Hf3Zr3AlGe (R-3)

This crystal was derived from Zr6AlSn (Pm-3; itself made from Nb3Sn by substitution) by making a 2 + 2 superlattice of Zr and Hf (111) planes, then replacing Sn by Ge.

Method
Structure relaxed by r2SCAN in the program VASP. Relaxed separately: PBEsol (VASP) and the machine-learned potential SevenNet-l3i5.

Computing times, on virtual CPUs of a shared Intel Xeon server
Method | k-points | One run
r2SCAN (VASP) | 5×5×5 | not given
r2SCAN (GPAW) | 5×5×5 | 13 min on 8 CPUs
PBEsol (VASP) | 5×5×5 | not given
LAK (VASP) | 5×5×5 | not given
SevenNet-l3i5 | n/a | under 1 s on 1 CPU
One run is the wall time to compute the 16-atom cell from scratch, at fixed geometry with those k-points, plus any analysis of its bands, orbitals and charges, which differs between methods.

The density of states is a broadened average over interpolated bands, and can be 20% or more from the value at the Fermi level itself. The k-mesh alone can make changes of about 3% in the density of states, so its trend here is hardly resolved.

Properties
Method | Formation energy (eV/atom) | Volume per atom (Å³) | Bulk modulus (GPa) | Density of states within 0.4 eV of E_F (states/eV per atom)
r2SCAN | −0.268 | 20.51 | n/a | 1.05
PBEsol | −0.284 | 19.91 | n/a | 1.10
SevenNet-l3i5 | −0.326 | 20.17 | 108 | n/a

It has no band gap in r2SCAN, and the states at the Fermi level are mainly Zr d and Hf d.

Stability
At 0 K, SevenNet-l3i5 finds no imaginary vibration at the zone centre.

Structure
data_Hf3Zr3AlGe
_symmetry_space_group_name_H-M 'R-3'
_symmetry_Int_Tables_number 148
_cell_length_a 7.741
_cell_length_b 7.741
_cell_length_c 18.97
_cell_angle_alpha 90
_cell_angle_beta 90
_cell_angle_gamma 120
loop_
_atom_site_label
_atom_site_fract_x
_atom_site_fract_y
_atom_site_fract_z
Al1 0 0 0
Al2 0 0 0.5
Hf1 0.0032 0.249 0.1252
Zr1 0.0798 0.6637 0.0421
Ge1 0 0 0.2475